Crystal record: In6AlAs2Bi5 (Cm)

In6AlAs2Bi5 was built from In6AlAs2Sb5 (Cm; itself made from InSb by substitution) by replacing Sb by Bi.

r2SCAN: meta-GGA DFT (VASP), gave the structure
PBEsol: plane-wave DFT (GPAW), relaxed for itself
SevenNet-0: machine-learned potential, relaxed for itself

Computing times, on virtual CPUs of a shared Intel Xeon server
Method | k-points | One run
r2SCAN (VASP) | 8×8×3 | not given
r2SCAN (GPAW) | 8×8×3 | 35 min on 8 CPUs
PBEsol (GPAW) | 8×8×3 | 8.8 min on 8 CPUs
SevenNet-0 | n/a | under 1 s on 1 CPU
One run is the wall time to compute the 14-atom cell from scratch, at fixed geometry with those k-points, plus any analysis of its bands, orbitals and charges, which differs between methods.

The density of states is a broadened average over interpolated bands, and can be 20% or more from the value at the Fermi level itself.

The crystal is monoclinic (Cm). Its primitive cell in extended XYZ format, in Å:
14
Lattice="7.5665 -2.304 -0.0081 7.5665 2.304 -0.0081 -1.3901 0 13.8142" pbc="T T T"
Al 14.968 0 0.228
As 12.464 0 0.551
As 1.359 0 2.23
In 4.026 0 1.742
In 8.383 0 3.573
In 12.486 0 5.834
In 1.393 0 7.834
In 5.519 0 10.074
In 9.648 0 12.1
Bi 5.552 0 4.228
Bi 9.635 0 6.216
Bi 13.729 0 8.447
Bi 2.664 0 10.459
Bi 6.768 0 12.697

At 0 K, SevenNet-0 finds no imaginary vibration in a supercell of 56 atoms.

Property | r2SCAN | PBEsol | SevenNet-0
Formation energy (eV/atom) | −0.147 | −0.011 | −0.048
Volume per atom (Å³) | 34.40 | 33.71 | 35.76
Bulk modulus (GPa) | n/a | n/a | 34
Density of states within 0.4 eV of E_F (states/eV per atom) | 0.07 | 0.10 | n/a

It has no band gap in r2SCAN.